Trigonal Sc4RuCu2Ga from first principles

The starting structure is a calculated one from the Alexandria database (agm004791422).

We optimised the atoms and lattice with plane-wave r2SCAN in VASP, keeping the symmetry. We then ran r2SCAN-L (VASP) on the result. For comparison we relaxed it with PBEsol (Quantum ESPRESSO) and the machine-learned potential SevenNet-0.

Computing times, on virtual CPUs of a shared Intel Xeon server
Method | k-points | One run
r2SCAN (VASP) | 10×10×10 | not given
r2SCAN (GPAW) | 10×10×10 | 31 min on 8 CPUs
PBEsol (Quantum ESPRESSO) | 10×10×10 | not given
r2SCAN-L (VASP) | 10×10×10 | not given
SevenNet-0 | n/a | under 1 s on 1 CPU
PBEsol+DMFT (w2dynamics) | 8×8×8 | not given
One run is the wall time to compute the 8-atom cell from scratch, at fixed geometry with those k-points, plus any analysis of its bands, orbitals and charges, which differs between methods. DMFT's k-points and times are for primitive cells, which can have fewer atoms, and one run covers its bands and all the iterations of its loop.

r2SCAN-L is an orbital-free form of r2SCAN, which takes the density's Laplacian in place of the kinetic energy density. The density of states is a broadened average over interpolated bands, and can be 20% or more from the value at the Fermi level itself. The k-mesh alone can make changes of about 3% in the density of states, so its trend here is hardly resolved.

data_Sc4RuCu2Ga
_symmetry_space_group_name_H-M 'R-3m'
_symmetry_Int_Tables_number 166
_cell_length_a 4.603
_cell_length_b 4.603
_cell_length_c 22.655
_cell_angle_alpha 90
_cell_angle_beta 90
_cell_angle_gamma 120
loop_
_atom_site_label
_atom_site_fract_x
_atom_site_fract_y
_atom_site_fract_z
Sc1 0 0 0.1203
Sc2 0 0 0.3715
Cu1 0 0 0.2489
Ga1 0 0 0.5
Ru1 0 0 0

Property | r2SCAN | PBEsol | SevenNet-0 | r2SCAN-L
Formation energy (eV/atom) | −0.509 | −0.477 | −0.507 | n/a
Volume per atom (Å³) | 17.32 | 16.76 | 17.60 | n/a
Bulk modulus (GPa) | n/a | n/a | 101 | n/a
Density of states within 0.4 eV of E_F (states/eV per atom) | 0.55 | 0.60 | n/a | 0.60

It has no band gap in r2SCAN. Dynamical mean-field theory (PBEsol+DMFT in w2dynamics; U = 4.7 eV and J = 0.62 eV on Ru d) describes the paramagnet at 600 K. Such results depend on U and J. The paramagnet is a Fermi liquid. It has a mass enhancement of 1.0 and no large unscreened d moment.

At 0 K, SevenNet-0 finds no imaginary vibration in a supercell of 64 atoms.